Relaxed structures: GeTe

In GeTe, every Ge atom was replaced by Sn or Pb. Each began in the structure of GeTe, and the atoms and the lattice relaxed within its symmetry.

SnTe (Pmmn), held on the lattice of GeTe, relaxed in PBE (Quantum ESPRESSO):
{"group": "Pmmn", "origin": 2, "cell": {"a": 4.239, "b": 4.312, "c": 6.064}, "sites": [["Sn", "2a", 0.25, 0.25, 0.2505], ["Te", "2a", 0.25, 0.25, 0.7504]]}
